Mg2CoAlO5 (Ima2)

The starting structure is that of Ca2Al2O5 (Ima2), with the Al on one of its sites replaced by Co, and Ca replaced by Mg.

VASP relaxed the atoms and the lattice in PBE+U, with PBE PAW potentials (O, Mg, Al, Co), a 520 eV cutoff, Gaussian smearing of 0.05 eV, U = 3.32 eV on Co d and 5×5×5 k-points along the computed cell's own vectors. r2SCAN was run once at that geometry, with no U, from the same starting spins. The spins are collinear and spin–orbit coupling is left out, so no moment has an orbital part. An atom's moment is the part within a sphere round it, so the atoms' moments needn't add up to the cell's.

Computing times, on virtual CPUs of a shared server
Method | k-points | Work | Runs | Total CPU time
PBE+U (VASP) | 5×5×5 | 1 cell of 18 atoms, relaxed | 10 | 6 h
r2SCAN (VASP) | 5×5×5 | 1 cell of 18 atoms, fixed geometry | 1 | 24 min
A total includes any relaxation, mostly from another method's geometry, and further runs for band edges, spin states, other properties or references, whose cells and meshes can differ.

A machine-learned potential finds that the relaxed structure, once disturbed, distorts and gains about 66 meV per atom or more. The PBE+U formation energy is against the pure elements, each relaxed by the same method but with no U on Co. It includes the fitted corrections of Wang et al. (2021) that the Materials Project uses: −0.687 eV for each O and −1.638 eV for each Co. In a test on known compounds, such values lay typically 0.05 eV per atom from measured enthalpies, and over 0.18 in one case of ten. It doesn't show whether the crystal is stable against other compounds.

Net spin moment of the 18-atom cell: PBE+U gives 0.00 μB, r2SCAN gives 0.01 μB
Formation energy: PBE+U gives −2.573 eV/atom
Volume: PBE+U gives 9.82 Å³ per atom

In PBE+U the state given has no atom with a moment of 0.1 μB or more, and a gap at the computed k-points. Its spins started with sizes of 0.6 μB on Co. The crystal was first relaxed from a start with parallel spins, and one other pattern of signs was then tried at that geometry. That ended with much the same moments as the first. An order that wasn't tried may lie lower. The same was done from high starting moments on Co, which ended 11 meV per atom higher, with up to 2.0 μB on Co. The relaxation kept the symmetry of the atoms and their starting spins. Any distortions of under 0.02 Å were then averaged out.

The crystal is orthorhombic, Ima2 (No. 46), with a = 13.218 Å, b = 5.201 Å, c = 5.141 Å. These and the sites are of the conventional cell, and the computed one has 18 atoms.

Element | Site | Position | Spin moment in PBE+U (μB) | Spin moment in r2SCAN (μB)
O | 8c | 0.5420, 0.2373, 0.2555 | 0.00 | 0.00
O | 4b | 3/4, 0.1269, 0.0956 | 0.00 | 0.00
O | 8c | 0.1419, 0.3857, 0.0534 | 0.00 | 0.00
Mg | 8c | 0.1114, 0.4814, 0.4685 | 0.00 | 0.00
Al | 4b | 3/4, 0.0561, 0.4449 | 0.00 | 0.00
Co | 4a | 0, 0, 0.5134 | 0.00 | 0.00